Computed properties of Hf2TaSi2Ge (Cmmm)

This crystal was derived from Ti2VSi2Ge (Amm2; itself made from TiSi by substitution) by replacing Ti by Hf, then replacing V by Ta.

How was it computed?
The geometry is from r2SCAN (our DFT code, 500 eV cutoff) under symmetry constraints. Values from the hybrid HSE06 (our DFT code) and PBEsol (our DFT code) follow a separate relaxation.

Computing times, on virtual CPUs of a shared AMD EPYC server
Method | k-points | One run
r2SCAN (our DFT code) | 12×12×3 | 73 s on 1 CPU
r2SCAN (GPAW) | 12×12×3 | not given
PBEsol (our DFT code) | 12×12×3 | 39 s on 1 CPU
r2SCAN+SOC (our DFT code) | 12×12×3 | 75 s on 2 CPUs
HLE17 (VASP) | 12×12×3 | not given
HSE06 (our DFT code) | 10×10×3 | 95 s on 4 CPUs
One run is the wall time to compute the 6-atom cell from scratch, at fixed geometry with those k-points, plus any analysis of its bands, orbitals and charges, which differs between methods.

HSE06 tends to make a metal's bands too wide and its moments too large, so a GGA is often nearer to measurement. The density of states is a broadened average over interpolated bands, and can be 20% or more from the value at the Fermi level itself.

Where are the atoms?
{"space_group": "Cmmm (No. 65)", "abc_angstrom": [3.779, 4.79, 11.362], "angles": [90, 90, 90], "sites": [["Si", "4k", 0, 0, 0.1588], ["Hf", "4l", 0, 0.5, 0.3241], ["Ta", "2b", 0, 0.5, 0], ["Ge", "2d", 0, 0, 0.5]]}

What does the calculation predict?
Formation energy (eV/atom): r2SCAN gives −0.363, HSE06 gives −0.395, PBEsol gives −0.440
Volume per atom (Å³): r2SCAN gives 17.14, HSE06 gives 17.21, PBEsol gives 16.78
Bulk modulus (GPa): PBEsol gives 145
Density of states at E_F (states/eV per atom): r2SCAN gives 0.45, HSE06 gives 0.38, PBEsol gives 0.46
Highest phonon at Γ (cm⁻¹): PBEsol gives 356

It has no band gap in r2SCAN, and the states at the Fermi level are mainly Hf d and Ta d. It has none in HSE06 either.

What is known of its stability?
At 0 K, PBEsol finds no imaginary vibration at the zone centre, though the machine-learned potential PET-MAD-S 1.6 finds it unstable, with imaginary vibration at the zone centre (down to 57i cm⁻¹).